Bi5Sb3O14 (P-1)

Bi5Sb3O14 was built from Bi4O7 (P-1) by replacing 37.5% of the Bi by Sb in an ordered pattern.

How was it computed?
VASP relaxed the cell in r2SCAN, with PBE PAW potentials (O, Sb, Bi_d), a 520 eV cutoff, Gaussian smearing of 0.02 eV. That geometry also served for the hybrid HSE06 (VASP). A copy was also relaxed with PBEsol (VASP).

Computing times, on virtual CPUs of a shared Intel Xeon server
Method | k-points | One run
r2SCAN (VASP) | 4×4×3 | 4.5 min on 12 CPUs
PBEsol (VASP) | 4×4×3 | 4.9 min on 4 CPUs
TPSS (VASP) | 4×4×3 | 6.1 min on 8 CPUs
HSE06 (VASP) | 2×2×2 | 8.3 min on 16 CPUs
One run is the wall time to compute the 22-atom cell from scratch, at fixed geometry with those k-points, plus any analysis of its bands, orbitals and charges, which differs between methods.

Spin-orbit coupling is left out of the properties listed below, though the crystal holds Bi and Sb. Optical values are for the mean permittivity over polarisations, from direct transitions, broadened by 0.1 eV or more, and lack excitons, local fields and phonons. They have a k-mesh of their own (6×6×4), which can leave them a few per cent off. For HSE06 they come from the transitions of r2SCAN, all moved by the difference between the direct gaps, which can jump by a few tenths of an eV where that gap changes its k-point or its bands. The onset of absorption is not the band gap. In tests on known crystals, it was typically 23% too low in PBEsol and 8% too low in r2SCAN, but 9% too high with the hybrid HSE06.

What does the calculation predict?
Method | Band gap (eV) | Formation energy (eV/atom) | Volume per atom (Å³) | Onset of strong absorption (10 per μm), in eV
r2SCAN | 1.69 | −1.369 | 15.41 | 3.35
HSE06 | 2.38 | n/a | n/a | 2.78
PBEsol | 1.17 | −1.323 | 15.14 | 2.74

In r2SCAN the gap is nearly direct; the valence edge is mainly O p; the conduction edge is mainly O p and Bi s.

Where are the atoms?
data_Bi5Sb3O14
_symmetry_space_group_name_H-M 'P-1'
_symmetry_Int_Tables_number 2
_cell_length_a 6.668
_cell_length_b 7.189
_cell_length_c 7.661
_cell_angle_alpha 72.85
_cell_angle_beta 88.57
_cell_angle_gamma 75.44
loop_
_atom_site_label
_atom_site_fract_x
_atom_site_fract_y
_atom_site_fract_z
O1 0.8952 0.0874 0.2169
O2 0.1449 0.6907 0.5348
O3 0.1002 0.7076 0.1407
O4 0.2842 0.0543 0.4448
O5 0.2729 0.056 0.0261
O6 0.5114 0.629 0.3026
O7 0.4757 0.3354 0.1303
Sb1 0 0 0
Bi1 0 0 0.5
Sb2 0.2609 0.5223 0.3694
Bi2 0.7279 0.469 0.1335
Bi3 0.4826 0.0033 0.758